Hexagonal Ca3Ag3PAs2 from first principles

The starting structure is that of CaAgAs (P-62m), with 1/3 of the As replaced by P in one ordered arrangement.

Method
The DFT code relaxed the cell in PBEsol, with the DFT code's soft PAW datasets, plane waves to 420 eV, Gaussian smearing of 0.02 eV. A copy was also relaxed with the machine-learned potential MACE-MPA-0 and r2SCAN+D3(BJ)-ATM.

Computing times, on virtual CPUs of a shared Intel Xeon (Granite Rapids) server
Method | k-points | One run
PBEsol | 5×5×6 | 38 s on 1 CPU
r2SCAN+D3(BJ)-ATM | 5×5×6 | 47 s on 1 CPU
MACE-MPA-0 | n/a | under 1 s on 1 CPU
One run is the wall time to compute the 9-atom cell from scratch, at fixed geometry with those k-points, plus any analysis of its bands, orbitals and charges, which differs between methods.

The formation energy's elemental references include orthorhombic P.

Structure
data_Ca3Ag3PAs2
_symmetry_space_group_name_H-M 'P-6'
_symmetry_Int_Tables_number 174
_cell_length_a 7.037
_cell_length_b 7.037
_cell_length_c 4.218
_cell_angle_alpha 90
_cell_angle_beta 90
_cell_angle_gamma 120
loop_
_atom_site_label
_atom_site_fract_x
_atom_site_fract_y
_atom_site_fract_z
P1 0 0 0
Ca1 0.2491 0.33 0.5
As1 0.6667 0.3333 0.5
As2 0.3333 0.6667 0
Ag1 0.4085 0.0841 0

Stability
At 0 K, PBEsol finds no imaginary vibration at the zone centre.

Properties
Formation energy (eV/atom): PBEsol gives −0.813, MACE-MPA-0 gives −0.767, r2SCAN+D3(BJ)-ATM gives −0.915
Volume per atom (Å³): PBEsol gives 20.10, MACE-MPA-0 gives 21.39, r2SCAN+D3(BJ)-ATM gives 20.54
Bulk modulus (GPa): PBEsol gives 73, MACE-MPA-0 gives 62
Highest TO phonon at Γ (cm⁻¹): PBEsol gives 255, MACE-MPA-0 gives 225

It has no band gap in PBEsol.